Computed properties of Ag2WO3 (C2/m)

Ag2WO3 was built from Rb2TeO3 (C2/m) by replacing Rb by Ag, then replacing Te by W.

How was it computed?
Structure relaxed by PBEsol in the program VASP. Also run on that structure: the hybrid HSEsol (VASP). Relaxed separately: the machine-learned potential PET-MAD-S 1.6.

Computing times, on virtual CPUs of a shared server
Method | k-points | One run
PBEsol (VASP) | 5×5×4 | 4.6 min on 2 CPUs
LAK (VASP) | 5×5×4 | 13 min on 4 CPUs
HSEsol (VASP) | 3×3×2 | 8.5 min on 12 CPUs
PET-MAD-S 1.6 | n/a | under 1 s on 1 CPU
One run is the wall time to compute the 12-atom cell from scratch, at fixed geometry with those k-points, plus any analysis of its bands, orbitals and charges, which differs between methods.

An atom moved by 1.6 Å as the cell relaxed, so its bonds may not be those that it was built with. The cell's proportions changed by 42% as it relaxed. Spin-orbit coupling is left out of the properties listed below, though the crystal holds W.

Where are the atoms?
The crystal is monoclinic (C2/m). Its primitive cell in POSCAR format:
Ag2WO3
1.0
5.7196 -2.8102 0.5114
5.7196 2.8102 0.5114
-3.5642 0 7.5226
O Ag W
6 4 2
Direct
0.0707 0.594 0.3279
0.406 0.9293 0.6721
0.9293 0.406 0.6721
0.594 0.0707 0.3279
0.9005 0.9005 0.7145
0.0995 0.0995 0.2855
0 0 0
0.213 0.213 0.9194
0 0 0.5
0.787 0.787 0.0806
0.2451 0.2451 0.2528
0.7549 0.7549 0.7472

What does the calculation predict?
Property | Method and value
Band gap (eV) | PBEsol gives 1.12, HSEsol gives 1.89
Formation energy (eV/atom) | PBEsol gives −0.899
Volume per atom (Å³) | PBEsol gives 21.01, PET-MAD-S 1.6 gives 21.37
Harmonic-mean hole mass (m_e) | PBEsol gives 1.35

In PBEsol the gap is indirect.

What is known of its stability?
At 0 K, PET-MAD-S 1.6 finds a vibration that is very soft or unstable.